Relaxed structures: Zn7S4Se3

In Zn7S4Se3, one Zn atom in 14 (site 4 of 7) was replaced by Al or Cd. All runs used one cell of 28 atoms, in which the atoms and the lattice relaxed.

Zn7S4Se3 (Cm), relaxed in r2SCAN:
{"group": "Cm", "cell": {"a": 16.963, "b": 3.895, "c": 9.533, "beta": 111.93}, "sites": [["S", "2a", 0.2898, 0, 0.6041], ["S", "2a", 0.359, 0.5, 0.3218], ["S", "2a", 0.4273, 0, 0.0341], ["S", "2a", 0.4962, 0.5, 0.7528], ["Se", "2a", 0.0698, 0.5, 0.4681], ["Se", "2a", 0.1425, 0, 0.1793], ["Se", "2a", 0.2148, 0.5, 0.8892], ["Zn", "2a", 0.0651, 0.5, 0.7206], ["Zn", "2a", 0.1479, 0, 0.4384], ["Zn", "2a", 0.2197, 0.5, 0.1477], ["Zn", "2a", 0.2898, 0, 0.8494], ["Zn", "2a", 0.3581, 0.5, 0.568], ["Zn", "2a", 0.4247, 0, 0.2785], ["Zn", "2a", 0.4951, 0.5, 0.9979]]}

Zn7S4Se3 (Cm), relaxed in r2SCAN+SOC:
{"group": "Cm", "cell": {"a": 16.963, "b": 3.895, "c": 9.533, "beta": 111.93}, "sites": [["S", "2a", 0.2899, 0, 0.6041], ["S", "2a", 0.359, 0.5, 0.3218], ["S", "2a", 0.4273, 0, 0.0341], ["S", "2a", 0.4962, 0.5, 0.7528], ["Se", "2a", 0.0698, 0.5, 0.4681], ["Se", "2a", 0.1425, 0, 0.1793], ["Se", "2a", 0.2148, 0.5, 0.8892], ["Zn", "2a", 0.0651, 0.5, 0.7206], ["Zn", "2a", 0.1479, 0, 0.4384], ["Zn", "2a", 0.2197, 0.5, 0.1477], ["Zn", "2a", 0.2898, 0, 0.8494], ["Zn", "2a", 0.3581, 0.5, 0.568], ["Zn", "2a", 0.4247, 0, 0.2785], ["Zn", "2a", 0.4951, 0.5, 0.9979]]}

Al substituting for Zn (site 4 of 7) in Zn7S4Se3 (Cm), 1 in 14, relaxed in r2SCAN:
28
Lattice="0.015 -7.8286 -0.0112 -8.5358 -1.9407 0.0038 3.595 3.8947 -8.8993" pbc="T T T"
Zn -4.839 -5.871 -8.83
Zn -4.848 -1.971 -8.844
Se -0.437 -1.961 -7.956
Se -0.467 1.948 -7.908
Zn -1.896 -3.941 -7.589
Zn -1.917 0.008 -7.586
S -5.751 -5.869 -6.671
S -5.771 -1.952 -6.691
Zn 1.517 -1.974 -6.38
Zn 1.484 1.943 -6.4
S -2.755 -3.902 -5.41
S -2.755 -0.009 -5.399
Zn -4.008 -5.876 -5.087
Zn -4.06 -1.954 -5.074
Se 0.512 -5.869 -4.167
Se 0.483 -1.967 -4.156
Zn -0.943 -3.931 -3.943
Zn -0.938 0.003 -3.932
S -4.973 -1.95 -2.888
S -4.909 -5.862 -2.838
Zn -6.241 -7.846 -2.473
Zn -6.254 -3.885 -2.466
Se -1.81 -3.928 -1.603
Se -1.806 0.018 -1.592
Al -3.2 -5.876 -1.32
Zn -3.28 -1.953 -1.309
S -7.173 -7.813 -0.313
S -7.198 -3.898 -0.312

Al substituting for Zn (site 4 of 7) in Zn7S4Se3 (Cm), 1 in 14, relaxed in PBEsol:
28
Lattice="0.0149 -7.7836 -0.0072 -8.4857 -1.9296 0.0018 3.5708 3.8767 -8.8449" pbc="T T T"
Zn -4.811 -5.833 -8.779
Zn -4.819 -1.956 -8.79
Se -0.443 -1.945 -7.89
Se -0.465 1.941 -7.854
Zn -1.888 -3.915 -7.536
Zn -1.91 0.014 -7.538
S -5.735 -1.938 -6.65
S -5.718 -5.833 -6.633
Zn 1.479 1.934 -6.361
Zn 1.51 -1.96 -6.344
S -2.745 -3.877 -5.371
S -2.746 -0.006 -5.364
Zn -3.99 -5.839 -5.055
Zn -4.039 -1.941 -5.04
Se 0.509 -5.834 -4.138
Se 0.48 -1.953 -4.133
Zn -0.941 -3.907 -3.917
Zn -0.937 0.006 -3.911
S -4.947 -1.937 -2.871
S -4.898 -5.826 -2.834
Zn -6.203 -7.799 -2.454
Zn -6.219 -3.861 -2.453
Se -1.789 -3.893 -1.591
Se -1.787 0.008 -1.585
Al -3.185 -5.841 -1.314
Zn -3.263 -1.941 -1.3
S -7.128 -7.768 -0.308
S -7.153 -3.876 -0.311

Al substituting for Zn (site 4 of 7) in Zn7S4Se3 (Cm), 1 in 14, relaxed in r2SCAN+SOC:
28
Lattice="0.0157 -7.8302 -0.0096 -8.5342 -1.9404 0.0028 3.5925 3.8969 -8.8992" pbc="T T T"
Zn -4.84 -5.869 -8.83
Zn -4.848 -1.97 -8.843
Se -0.439 -1.96 -7.956
Se -0.469 1.95 -7.908
Zn -1.896 -3.941 -7.588
Zn -1.919 0.01 -7.587
S -5.752 -5.868 -6.671
S -5.77 -1.951 -6.69
Zn 1.516 -1.973 -6.381
Zn 1.484 1.944 -6.399
S -2.754 -3.901 -5.408
S -2.756 -0.008 -5.4
Zn -4.009 -5.876 -5.088
Zn -4.059 -1.954 -5.073
Se 0.513 -5.869 -4.164
Se 0.482 -1.966 -4.156
Zn -0.943 -3.932 -3.942
Zn -0.939 0.005 -3.934
S -4.972 -1.949 -2.887
S -4.908 -5.862 -2.838
Zn -6.238 -7.847 -2.471
Zn -6.254 -3.884 -2.468
Se -1.809 -3.928 -1.602
Se -1.806 0.019 -1.593
Al -3.2 -5.876 -1.321
Zn -3.279 -1.953 -1.308
S -7.171 -7.814 -0.311
S -7.198 -3.898 -0.313

Al substituting for Zn (site 4 of 7) in Zn7S4Se3 (Cm), 1 in 14, relaxed in HSE06:
28
Lattice="0.0116 -7.8852 0.0099 -8.5765 -1.9586 -0.0042 3.5997 3.9485 -8.9416" pbc="T T T"
Zn -4.888 -5.888 -8.864
Zn -4.89 -1.969 -8.882
Se -0.451 -1.955 -8.004
Se -0.482 1.983 -7.943
Zn -1.914 -3.949 -7.614
Zn -1.935 0.031 -7.638
S -5.792 -5.896 -6.688
S -5.808 -1.956 -6.715
Zn 1.507 -1.969 -6.411
Zn 1.484 1.973 -6.429
S -2.771 -3.917 -5.42
S -2.775 0 -5.431
Zn -4.029 -5.904 -5.102
Zn -4.085 -1.958 -5.09
Se 0.509 -5.902 -4.161
Se 0.474 -1.968 -4.168
Zn -0.95 0.023 -3.954
Zn -0.951 -3.953 -3.942
S -5.001 -1.961 -2.891
S -4.932 -5.9 -2.834
Zn -6.275 -7.9 -2.467
Zn -6.29 -3.908 -2.483
Se -1.827 -3.959 -1.596
Se -1.83 0.033 -1.6
Al -3.215 -5.907 -1.328
Zn -3.292 -1.966 -1.307
S -7.212 -7.877 -0.299
S -7.242 -3.931 -0.319

Cd substituting for Zn (site 4 of 7) in Zn7S4Se3 (Cm), 1 in 14, relaxed in r2SCAN:
28
Lattice="-0.0004 -7.8321 -0.0001 -8.5318 -1.9584 -0.0126 3.5793 3.9161 -8.8936" pbc="T T T"
Zn -4.83 -1.944 -8.873
Zn -4.839 1.943 -8.888
Se -0.475 1.961 -7.919
Se -0.533 -1.962 -7.755
Zn -1.925 -3.941 -7.534
Zn -1.903 0.025 -7.52
S -5.777 -5.878 -6.74
S -5.761 -1.955 -6.713
Zn 1.501 -1.957 -6.393
Zn 1.472 1.957 -6.42
S -2.803 -3.928 -5.358
S -2.814 0.011 -5.363
Zn -4.113 -5.872 -5.082
Zn -4.084 -1.961 -5.057
Se 0.461 -5.886 -4.192
Se 0.493 -1.944 -4.179
Zn -0.936 -3.903 -3.931
Zn -0.961 -0.012 -3.941
S -5.115 -5.877 -2.967
S -4.974 -1.957 -2.865
Zn -6.296 -7.856 -2.506
Zn -6.281 -3.893 -2.49
Se -1.688 -3.823 -1.615
Se -1.696 -0.092 -1.624
Cd -3.242 -5.872 -1.306
Zn -3.216 -1.958 -1.324
S -7.157 -7.836 -0.311
S -7.121 -3.914 -0.294

Cd substituting for Zn (site 4 of 7) in Zn7S4Se3 (Cm), 1 in 14, relaxed in PBEsol:
28
Lattice="-0.0003 -7.7839 -0.0001 -8.4801 -1.9464 -0.0117 3.5585 3.892 -8.8377" pbc="T T T"
Zn -4.799 -1.932 -8.816
Zn -4.807 1.931 -8.831
Se -0.47 1.95 -7.867
Se -0.527 -1.951 -7.707
Zn -1.915 -3.917 -7.485
Zn -1.892 0.025 -7.471
S -5.739 -5.842 -6.697
S -5.724 -1.943 -6.671
Zn 1.498 -1.945 -6.355
Zn 1.469 1.945 -6.38
S -2.788 -3.904 -5.323
S -2.8 0.011 -5.329
Zn -4.087 -5.836 -5.047
Zn -4.06 -1.949 -5.024
Se 0.46 -5.85 -4.165
Se 0.492 -1.933 -4.154
Zn -0.933 -3.88 -3.91
Zn -0.958 -0.011 -3.92
S -5.082 -5.841 -2.945
S -4.947 -1.945 -2.848
Zn -6.255 -7.808 -2.486
Zn -6.242 -3.869 -2.47
Se -1.679 -3.8 -1.605
Se -1.687 -0.092 -1.614
Cd -3.222 -5.836 -1.298
Zn -3.202 -1.946 -1.317
S -7.114 -7.788 -0.308
S -7.078 -3.89 -0.291

Cd substituting for Zn (site 4 of 7) in Zn7S4Se3 (Cm), 1 in 14, relaxed in r2SCAN+SOC:
28
Lattice="-0.0004 -7.8315 -0.0001 -8.5314 -1.9583 -0.0127 3.5791 3.9159 -8.893" pbc="T T T"
Zn -4.83 -1.944 -8.873
Zn -4.839 1.943 -8.888
Se -0.475 1.961 -7.919
Se -0.533 -1.962 -7.755
Zn -1.925 -3.941 -7.533
Zn -1.903 0.025 -7.52
S -5.776 -5.877 -6.739
S -5.761 -1.955 -6.713
Zn 1.501 -1.957 -6.393
Zn 1.472 1.957 -6.42
S -2.802 -3.928 -5.357
S -2.814 0.011 -5.363
Zn -4.113 -5.872 -5.081
Zn -4.084 -1.961 -5.056
Se 0.461 -5.886 -4.192
Se 0.493 -1.944 -4.179
Zn -0.936 -3.903 -3.931
Zn -0.961 -0.012 -3.941
S -5.114 -5.877 -2.967
S -4.974 -1.956 -2.865
Zn -6.295 -7.856 -2.506
Zn -6.281 -3.893 -2.49
Se -1.689 -3.823 -1.615
Se -1.696 -0.092 -1.624
Cd -3.242 -5.872 -1.306
Zn -3.216 -1.958 -1.324
S -7.157 -7.835 -0.311
S -7.12 -3.914 -0.294

Cd substituting for Zn (site 4 of 7) in Zn7S4Se3 (Cm), 1 in 14, relaxed in HSE06:
28
Lattice="-0.0003 -7.8785 -0.0002 -8.5876 -1.97 -0.011 3.6045 3.9392 -8.9471" pbc="T T T"
Zn -4.866 -1.956 -8.925
Zn -4.874 1.955 -8.939
Se -0.478 1.973 -7.966
Se -0.531 -1.974 -7.815
Zn -1.933 -3.962 -7.583
Zn -1.912 0.022 -7.571
S -5.815 -5.912 -6.774
S -5.8 -1.967 -6.75
Zn 1.479 1.968 -6.456
Zn 1.506 -1.969 -6.43
S -2.817 -3.95 -5.393
S -2.826 0.01 -5.397
Zn -4.135 -5.908 -5.11
Zn -4.108 -1.972 -5.087
Se 0.465 -5.92 -4.214
Se 0.496 -1.958 -4.202
Zn -0.942 -3.927 -3.951
Zn -0.964 -0.012 -3.96
S -5.134 -5.912 -2.976
S -5.007 -1.968 -2.881
Zn -6.334 -7.9 -2.52
Zn -6.32 -3.919 -2.505
Se -1.707 -3.849 -1.624
Se -1.713 -0.09 -1.632
Cd -3.254 -5.908 -1.314
Zn -3.237 -1.97 -1.33
S -7.207 -7.882 -0.311
S -7.172 -3.937 -0.296
